Relaxed structures: MoNi2Si3

One point defect at a time was put into MoNi2Si3: Ni-on-Si antisite (9-fold site); Ni vacancy (next to 3 Mo, 2 Ni and 5 Si). The perfect cell has 24 atoms. Its lattice was held, and the atoms relaxed.

A neutral Ni-on-Si antisite (9-fold site) in MoNi2Si3 (Pmc21), 24-atom cell, relaxed in r2SCAN:
24
Lattice="-3.4143 0 -5.1871 3.4143 0 -5.1871 0 -8.6582 0" pbc="T T T"
Si -0.081 -5.317 -9.631
Ni -0.172 -6.678 -7.778
Mo 0.015 -0.908 -7.793
Si 0.045 -3.409 -6.953
Ni 1.707 -6.204 -6.149
Si -1.707 -6.133 -6.123
Si -1.707 -0.817 -5.974
Si 1.707 -0.658 -5.977
Ni -1.707 -3.985 -5.324
Ni 1.707 -3.942 -5.286
Mo -3.335 -7.798 -5.167
Mo -0.08 -7.798 -5.167
Ni 0.036 -1.967 -5.187
Ni 3.378 -1.967 -5.187
Si 0.081 -5.317 -4.444
Si -1.707 -2.481 -3.63
Si 1.707 -2.491 -3.57
Si 1.707 -8.02 -3.502
Si -1.707 -7.716 -3.162
Ni -1.707 -4.672 -2.814
Ni 1.707 -4.625 -2.689
Ni 0.172 -6.678 -2.591
Mo -0.015 -0.908 -2.606
Si -0.045 -3.409 -1.766

A neutral Ni-on-Si antisite (9-fold site) in MoNi2Si3 (Pmc21), 24-atom cell, relaxed in PBEsol:
24
Lattice="-3.4213 0 -5.1674 3.4213 0 -5.1674 0 -8.5804 0" pbc="T T T"
Si -0.076 -5.253 -9.59
Mo 0.016 -0.89 -7.764
Ni -0.134 -6.608 -7.731
Si 0.045 -3.396 -6.93
Ni 1.711 -6.162 -6.099
Si -1.711 -6.087 -6.111
Si -1.711 -0.818 -5.96
Si 1.711 -0.666 -5.951
Ni -1.711 -3.933 -5.317
Ni 1.711 -3.898 -5.281
Ni 0.032 -1.954 -5.159
Ni 3.389 -1.954 -5.159
Mo -3.34 -7.73 -5.147
Mo -0.081 -7.73 -5.147
Si 0.076 -5.253 -4.423
Si -1.711 -2.457 -3.609
Si 1.711 -2.456 -3.558
Si 1.711 -7.904 -3.473
Si -1.711 -7.661 -3.183
Ni -1.711 -4.662 -2.811
Ni 1.711 -4.597 -2.695
Ni 0.134 -6.608 -2.564
Mo -0.016 -0.89 -2.597
Si -0.045 -3.396 -1.763

A neutral Ni vacancy (next to 3 Mo, 2 Ni and 5 Si) in MoNi2Si3 (Pmc21), 24-atom cell, relaxed in r2SCAN:
23
Lattice="-3.4143 0 -5.1871 3.4143 0 -5.1871 0 -8.6582 0" pbc="T T T"
Mo 0 -7.769 -10.355
Si 0 -5.379 -9.464
Mo 0 -0.922 -7.795
Si 0 -3.41 -6.978
Si -1.704 -6.213 -6.2
Si 1.704 -6.213 -6.2
Si -1.693 -0.746 -5.999
Si 1.693 -0.746 -5.999
Ni -1.731 -4.024 -5.316
Ni 1.731 -4.024 -5.316
Mo 0 -7.774 -5.172
Ni 0 -1.987 -5.2
Si 0 -5.287 -4.393
Si -1.699 -2.465 -3.637
Si 1.699 -2.465 -3.637
Si -1.794 -7.779 -3.303
Si 1.794 -7.779 -3.303
Ni -1.692 -4.674 -2.73
Ni 1.692 -4.674 -2.73
Ni 0 -6.68 -2.583
Mo 0 -0.87 -2.623
Si 0 -3.366 -1.768
Ni 0 -1.962 -0.006

A neutral Ni vacancy (next to 3 Mo, 2 Ni and 5 Si) in MoNi2Si3 (Pmc21), 24-atom cell, relaxed in PBEsol:
23
Lattice="-3.4213 0 -5.1674 3.4213 0 -5.1674 0 -8.5804 0" pbc="T T T"
Mo 0 -7.708 -10.325
Ni 0 -1.949 -10.331
Si 0 -5.327 -9.422
Mo 0 -0.904 -7.764
Si 0 -3.392 -6.947
Si -1.697 -6.167 -6.176
Si 1.697 -6.167 -6.176
Si -1.699 -0.753 -5.978
Si 1.699 -0.753 -5.978
Ni -1.738 -3.976 -5.306
Ni 1.738 -3.976 -5.306
Ni 0 -1.972 -5.169
Mo 0 -7.714 -5.144
Si 0 -5.224 -4.372
Si -1.703 -2.435 -3.617
Si 1.703 -2.435 -3.617
Si -1.811 -7.681 -3.293
Si 1.811 -7.681 -3.293
Ni -1.698 -4.651 -2.73
Ni 1.698 -4.651 -2.73
Ni 0 -6.621 -2.565
Mo 0 -0.849 -2.616
Si 0 -3.35 -1.762
